Relaxed structures: MnCoGe

In MnCoGe, one Ge atom in 12 was replaced by Al, Si or Ga. All runs used one cell of 36 atoms, in which the atoms and the lattice relaxed.

Al substituting for Ge in MnCoGe (P63/mmc), 1 in 12, spin-polarized, relaxed in r2SCAN:
{"group": "P-62m", "cell": {"a": 7.042, "c": 10.652}, "sites": [["Al", "1b", 0, 0, 0.5], ["Co", "2e", 0, 0, 0.243], ["Co", "3f", 0, 0.667, 0], ["Co", "3g", 0, 0.6633, 0.5], ["Co", "4h", "1/3", "2/3", 0.249], ["Ge", "1a", 0, 0, 0], ["Ge", "2c", "1/3", "2/3", 0], ["Ge", "2d", "1/3", "2/3", 0.5], ["Ge", "6i", 0, 0.6685, 0.2534], ["Mn", "6i", 0, 0.3325, 0.3755], ["Mn", "6i", 0, 0.3351, 0.125]]}

Al substituting for Ge in MnCoGe (P63/mmc), 1 in 12, spin-polarized, relaxed in PBEsol:
{"group": "P-62m", "cell": {"a": 6.974, "c": 10.023}, "sites": [["Al", "1b", 0, 0, 0.5], ["Co", "2e", 0, 0, 0.245], ["Co", "3f", 0, 0.6672, 0], ["Co", "3g", 0, 0.6632, 0.5], ["Co", "4h", "1/3", "2/3", 0.2492], ["Ge", "1a", 0, 0, 0], ["Ge", "2c", "1/3", "2/3", 0], ["Ge", "2d", "1/3", "2/3", 0.5], ["Ge", "6i", 0, 0.668, 0.2526], ["Mn", "6i", 0, 0.3327, 0.3754], ["Mn", "6i", 0, 0.3347, 0.1252]]}

Si substituting for Ge in MnCoGe (P63/mmc), 1 in 12, spin-polarized, relaxed in r2SCAN:
{"group": "P-62m", "cell": {"a": 7.027, "c": 10.65}, "sites": [["Co", "2e", 0, 0, 0.2583], ["Co", "3f", 0, 0.6676, 0], ["Co", "3g", 0, 0.6744, 0.5], ["Co", "4h", "1/3", "2/3", 0.2507], ["Ge", "1a", 0, 0, 0], ["Ge", "2c", "1/3", "2/3", 0], ["Ge", "2d", "1/3", "2/3", 0.5], ["Ge", "6i", 0, 0.6664, 0.2497], ["Mn", "6i", 0, 0.3314, 0.376], ["Mn", "6i", 0, 0.3325, 0.1255], ["Si", "1b", 0, 0, 0.5]]}

Si substituting for Ge in MnCoGe (P63/mmc), 1 in 12, spin-polarized, relaxed in PBEsol:
{"group": "P-62m", "cell": {"a": 6.95, "c": 10.022}, "sites": [["Co", "2e", 0, 0, 0.2566], ["Co", "3f", 0, 0.6667, 0], ["Co", "3g", 0, 0.6725, 0.5], ["Co", "4h", "1/3", "2/3", 0.2509], ["Ge", "1a", 0, 0, 0], ["Ge", "2c", "1/3", "2/3", 0], ["Ge", "2d", "1/3", "2/3", 0.5], ["Ge", "6i", 0, 0.6665, 0.2499], ["Mn", "6i", 0, 0.3323, 0.3762], ["Mn", "6i", 0, 0.3324, 0.1254], ["Si", "1b", 0, 0, 0.5]]}

Ga substituting for Ge in MnCoGe (P63/mmc), 1 in 12, spin-polarized, relaxed in r2SCAN:
{"group": "P-62m", "cell": {"a": 7.042, "c": 10.66}, "sites": [["Co", "2e", 0, 0, 0.2445], ["Co", "3f", 0, 0.6666, 0], ["Co", "3g", 0, 0.6623, 0.5], ["Co", "4h", "1/3", "2/3", 0.2489], ["Ga", "1b", 0, 0, 0.5], ["Ge", "1a", 0, 0, 0], ["Ge", "2c", "1/3", "2/3", 0], ["Ge", "2d", "1/3", "2/3", 0.5], ["Ge", "6i", 0, 0.6674, 0.2524], ["Mn", "6i", 0, 0.3322, 0.375], ["Mn", "6i", 0, 0.3342, 0.1247]]}

Ga substituting for Ge in MnCoGe (P63/mmc), 1 in 12, spin-polarized, relaxed in PBEsol:
{"group": "P-62m", "cell": {"a": 6.974, "c": 10.027}, "sites": [["Co", "2e", 0, 0, 0.2464], ["Co", "3f", 0, 0.6669, 0], ["Co", "3g", 0, 0.6631, 0.5], ["Co", "4h", "1/3", "2/3", 0.2494], ["Ga", "1b", 0, 0, 0.5], ["Ge", "1a", 0, 0, 0], ["Ge", "2c", "1/3", "2/3", 0], ["Ge", "2d", "1/3", "2/3", 0.5], ["Ge", "6i", 0, 0.6673, 0.2516], ["Mn", "6i", 0, 0.3324, 0.3754], ["Mn", "6i", 0, 0.3341, 0.1252]]}
